CoNi3V2Si6 (Fmm2)

This crystal was modelled from Co2WSi3 (P-4m2; itself made from CoSi2 by substitution) by replacing W by V, then replacing 75% of the Co by Ni in an ordered pattern.

How was it computed?
The geometry is from r2SCAN (our DFT code, 500 eV cutoff) under symmetry constraints. Values from PBEsol (our DFT code) and the machine-learned potential PET-OMat-S follow a separate relaxation.

Computing times, on virtual CPUs of a shared AMD EPYC server
Method | k-points | One run
r2SCAN (our DFT code) | 7×7×7 | 2.1 min on 1 CPU
PBEsol (our DFT code) | 7×7×7 | 86 s on 1 CPU
MVS (VASP) | 7×7×7 | not given
PET-OMat-S | n/a | under 1 s on 1 CPU
One run is the wall time to compute the 12-atom cell from scratch, at fixed geometry with those k-points, plus any analysis of its bands, orbitals and charges, which differs between methods.

The properties listed below are for a state with no moment on Co or Ni. The density of states is a broadened average over interpolated bands, and can be 20% or more from the value at the Fermi level itself.

What does the calculation predict?
Property | r2SCAN | PBEsol | PET-OMat-S
Formation energy (eV/atom) | −0.391 | −0.462 | −0.396
Volume per atom (Å³) | 13.10 | 13.03 | 13.38
Bulk modulus (GPa) | n/a | 180 | 158
Density of states within 0.4 eV of E_F (states/eV per atom) | 0.50 | 0.55 | n/a
Shear modulus (GPa) | n/a | 79 | 72

It has no band gap in r2SCAN, and the states at the Fermi level are mainly V d and Ni d.

What is known of its stability?
At 0 K, r2SCAN finds no imaginary vibration at the zone centre. Its r2SCAN energy of mixing from Co2VSi3 and Ni2VSi3 in the P-4m2 structure is −23 meV/atom.

Where are the atoms?
The crystal is orthorhombic (Fmm2). Its primitive cell in POSCAR format:
CoNi3V2Si6
1.0
-3.7926 3.7987 0
-3.7926 -3.7987 0
3.7926 0 5.456
Si Ni Co V
6 3 1 2
Direct
0.2487 0.7487 0.4998
0.7511 0.2511 0.4998
0.0024 0.9984 0.0008
0.4984 0.5024 0.0008
0.2444 0.2526 0.4969
0.7526 0.7444 0.4969
0.124 0.124 0.7479
0.624 0.624 0.7479
0.3776 0.8776 0.2552
0.8727 0.3727 0.2454
0.9985 0.4985 0.0043
0.5058 0.0058 0.0043